Crystal record: CsNaOs4O12 (I-4m2)

CsNaOs4O12 was modelled from CsRbOs4O12 (F-43m; itself made from RbOs2O6 by substitution) by replacing Rb by Na.

The geometry is from PBEsol (420 eV cutoff) under symmetry constraints.

Computing times, on virtual CPUs of a shared Intel Xeon (Granite Rapids) server
Method | k-points | One run
PBEsol | 6×6×6 | 4.1 min on 1 CPU
r2SCAN | 6×6×6 | 2.7 min on 8 CPUs
One run is the wall time to compute the 18-atom cell from scratch, at fixed geometry with those k-points, plus any analysis of its bands, orbitals and charges, which differs between methods.

A machine-learned potential finds that this structure, once disturbed, distorts and gains at least 19 meV per atom. The density of states is a broadened average over interpolated bands, and can be 20% or more from the value at the Fermi level itself.

data_CsNaOs4O12
_symmetry_space_group_name_H-M 'I-4m2'
_symmetry_Int_Tables_number 119
_cell_length_a 7.143
_cell_length_b 7.143
_cell_length_c 10.062
_cell_angle_alpha 90
_cell_angle_beta 90
_cell_angle_gamma 90
loop_
_atom_site_label
_atom_site_fract_x
_atom_site_fract_y
_atom_site_fract_z
O1 0.3042 0.1958 0.25
O2 0.1852 0.1852 0
O3 0.5 0 0.0722
O4 0 0 0.204
Na1 0 0 0.5
Cs1 0 0.5 0.25
Os1 0.2484 0 0.1272

Formation energy (eV/atom): PBEsol gives −1.239
Volume per atom (Å³): PBEsol gives 14.26
Density of states within 0.4 eV of E_F (states/eV per atom): PBEsol gives 0.54

It has no band gap in PBEsol, and the states at the Fermi level are mainly Os d and O p.

The machine-learned potential SevenNet-0 relaxes the crystal into a higher symmetry, or very nearly so.